Relaxed structures: KLiCrO4

In KLiCrO4, every Cr atom was replaced by Mo or W. Each began in the structure of KLiCrO4, and the atoms and the lattice relaxed within its symmetry.

KLiMoO4 (I-4), relaxed in HSE06 (VASP):
{"group": "I-4", "cell": {"a": 5.672, "c": 8.354}, "sites": [["K", "2a", 0, 0, 0], ["Li", "2b", 0, 0, 0.5], ["Mo", "2d", 0, 0.5, 0.75], ["O", "8g", 0.1114, 0.2718, 0.6294]]}

KLiMoO4 (I-4), relaxed in PBEsol (Quantum ESPRESSO):
{"group": "I-4", "cell": {"a": 5.631, "c": 8.273}, "sites": [["K", "2a", 0, 0, 0], ["Li", "2b", 0, 0, 0.5], ["Mo", "2d", 0, 0.5, 0.75], ["O", "8g", 0.1183, 0.2707, 0.6278]]}

KLiWO4 (I-4), relaxed in HSE06 (VASP):
{"group": "I-4", "cell": {"a": 5.687, "c": 8.422}, "sites": [["K", "2a", 0, 0, 0], ["Li", "2b", 0, 0, 0.5], ["O", "8g", 0.1134, 0.2702, 0.6288], ["W", "2d", 0, 0.5, 0.75]]}

KLiWO4 (I-4), relaxed in PBEsol (Quantum ESPRESSO):
{"group": "I-4", "cell": {"a": 5.641, "c": 8.335}, "sites": [["K", "2a", 0, 0, 0], ["Li", "2b", 0, 0, 0.5], ["O", "8g", 0.1201, 0.2693, 0.6272], ["W", "2d", 0, 0.5, 0.75]]}

KLiWO4 (I-4), relaxed in r2SCAN (VASP):
{"group": "I-4", "cell": {"a": 5.664, "c": 8.314}, "sites": [["K", "2a", 0, 0, 0], ["Li", "2b", 0, 0, 0.5], ["O", "8g", 0.1174, 0.2687, 0.6272], ["W", "2d", 0, 0.5, 0.75]]}

KLiMoO4 (I-4), held on the lattice of KLiCrO4, relaxed in HSE06 (VASP):
{"group": "I-4", "cell": {"a": 5.557, "c": 8.013}, "sites": [["K", "2a", 0, 0, 0], ["Li", "2b", 0, 0, 0.5], ["Mo", "2d", 0, 0.5, 0.75], ["O", "8g", 0.1211, 0.2691, 0.6268]]}

KLiMoO4 (I-4), held on the lattice of KLiCrO4, relaxed in PBEsol (Quantum ESPRESSO):
{"group": "I-4", "cell": {"a": 5.519, "c": 7.968}, "sites": [["K", "2a", 0, 0, 0], ["Li", "2b", 0, 0, 0.5], ["Mo", "2d", 0, 0.5, 0.75], ["O", "8g", 0.1271, 0.2678, 0.6257]]}

KLiMoO4 (I-4), held on the lattice of KLiCrO4, relaxed in r2SCAN (VASP):
{"group": "I-4", "cell": {"a": 5.547, "c": 7.947}, "sites": [["K", "2a", 0, 0, 0], ["Li", "2b", 0, 0, 0.5], ["Mo", "2d", 0, 0.5, 0.75], ["O", "8g", 0.1246, 0.2671, 0.6256]]}
